Computed properties of K2SnNbO6 (Fm-3m)

This crystal was derived from K2HfNbO6 (Fm-3m) by replacing Hf by Sn.

Our DFT code relaxed the cell in r2SCAN, with our DFT code's soft PAW datasets, plane waves to 500 eV, Gaussian smearing of 0.1 eV. That geometry also served for the hybrid HSE06 (our DFT code). A copy was also relaxed with PBEsol (our DFT code) and the machine-learned potential MACE-MPA-0.

Computing times, on virtual CPUs of a shared AMD EPYC server
Method | k-points | One run
r2SCAN (our DFT code) | 7×7×7 | 17 s on 1 CPU
PBEsol (our DFT code) | 7×7×7 | 12 s on 1 CPU
SCAN (VASP) | 7×7×7 | not given
MS0 (VASP) | 7×7×7 | not given
HSE06 (our DFT code) | 7×7×7 | 35 s on 6 CPUs
HSE12s (our DFT code) | 7×7×7 | 34 s on 6 CPUs
MACE-MPA-0 | n/a | under 1 s on 1 CPU
One run is the wall time to compute the 10-atom cell from scratch, at fixed geometry with those k-points, plus any analysis of its bands, orbitals and charges, which differs between methods.

HSE06 tends to make a metal's bands too wide and its moments too large, so a GGA is often nearer to measurement. The density of states is a broadened average over interpolated bands, and can be 20% or more from the value at the Fermi level itself.

Property | r2SCAN | HSE06 | PBEsol | MACE-MPA-0
Formation energy (eV/atom) | −2.146 | n/a | −2.014 | −2.057
Volume per atom (Å³) | 13.20 | n/a | 13.17 | 13.93
Bulk modulus (GPa) | n/a | n/a | 157 | 122
Density of states at E_F (states/eV per atom) | 0.50 | 0.43 | 0.50 | n/a
Shear modulus (GPa) | n/a | n/a | 89 | 72
Debye temperature from elasticity (K) | n/a | n/a | 599 | 543
Highest phonon at Γ (cm⁻¹) | n/a | n/a | 817 | 736

It has no band gap in r2SCAN, and the states at the Fermi level are mainly O p. It has none in HSE06 or HSE12s either.

At 0 K, r2SCAN finds no imaginary vibration in a supercell of 80 atoms.

The crystal is cubic (Fm-3m). Its primitive cell in POSCAR format:
K2SnNbO6
1.0
0 4.0416 4.0416
4.0416 0 4.0416
4.0416 4.0416 0
O K Nb Sn
6 2 1 1
Direct
0.7453 0.2547 0.2547
0.2547 0.7453 0.7453
0.2547 0.7453 0.2547
0.7453 0.2547 0.7453
0.2547 0.2547 0.7453
0.7453 0.7453 0.2547
0.25 0.25 0.25
0.75 0.75 0.75
0.5 0.5 0.5
0 0 0